Magnetic moments of LiCdCoF6 (C2/c)

The starting structure is Materials Project mp-558057.

Method
VASP relaxed the atoms and the lattice in PBE+U, with PBE PAW potentials (Li_sv, F, Co, Cd), a 520 eV cutoff, Gaussian smearing of 0.05 eV, U = 3.32 eV on Co d and 5×5×3 k-points along the computed cell's own vectors. r2SCAN was run once at that geometry, with no U, from the same starting spins. The spins are collinear and spin–orbit coupling is left out, so no moment has an orbital part. An atom's moment is the part within a sphere round it, so the atoms' moments needn't add up to the cell's. In a test, such moments on V to Ni lay typically 0.2 to 0.4 μB from measured ordered moments. In a test, a search of spin orders like the one below ended with antiparallel spins for three in four known antiferromagnets, and with parallel ones for seven in eight ferromagnets.

Computing times, on virtual CPUs of a shared server
Method | k-points | Work | Runs | Total CPU time
PBE+U (VASP) | 5×5×3 | 1 cell of 18 atoms, relaxed | 20 | 15 h
r2SCAN (VASP) | 5×5×3 | 1 cell of 18 atoms, fixed geometry | 1 | 1.8 h
A total includes any relaxation, mostly from another method's geometry, and further runs for band edges, spin states, other properties or references, whose cells and meshes can differ.

The PBE+U formation energy is against the pure elements, each relaxed by the same method but with no U on Co. It includes the fitted corrections of Wang et al. (2021) that the Materials Project uses: −0.462 eV for each F and −1.638 eV for each Co. In a test on known compounds, such values lay typically 0.05 eV per atom from measured enthalpies, and over 0.18 in one case of ten. It doesn't show whether the crystal is stable against other compounds.

Results
Property | Method and value
Net spin moment of the 18-atom cell | PBE+U gives 8.00 μB, r2SCAN gives 8.00 μB
Formation energy | PBE+U gives −2.544 eV/atom
Volume | PBE+U gives 12.48 Å³ per atom

In PBE+U the state given has parallel spins, and a gap at the computed k-points. Its spins started with sizes of 4 μB on Co. The crystal was first relaxed from a start with parallel spins, and one other pattern of signs was then tried at that geometry. The first state was taken further. The other had antiparallel spins that cancel, and lay within 1 meV per atom of Co of it, above or below. So small a difference leaves the true order open. The same was done from low starting moments on Co, which ended 33 meV per atom higher, with no moment on Co. While the symmetry was kept, the lowest of these states had partly filled d levels and no gap. So it was relaxed again with no symmetry, which lets the d orbitals fill otherwise. That lowered it by 60 meV per atom, and gave the structure and values here. The orders weren't compared again. Any distortions of under 0.02 Å were then averaged out. The crystal started in the space group P-31c and ended in C2/c. That change may belong to this one state at 0 K, and need not be seen in a sample.

Structure
The crystal is monoclinic, C2/c (No. 15), with a = 5.106 Å, b = 9.045 Å, c = 9.727 Å, β = 90.2°. These and the sites are of the conventional cell, and the computed one has 18 atoms.

Element | Site | Position | Spin moment in PBE+U (μB) | Spin moment in r2SCAN (μB)
Li | 4e | 0, 0.1566, 3/4 | 0.00 | 0.00
F | 8f | 0.1466, 0.0110, 0.1390 | 0.10 | 0.10
F | 8f | 0.3026, 0.1782, 0.3600 | 0.14 | 0.15
F | 8f | 0.1699, 0.3233, 0.1381 | 0.09 | 0.09
Co | 4e | 0, 0.1706, 1/4 | 3.27 | 3.24
Cd | 4b | 0, 1/2, 0 | 0.02 | 0.01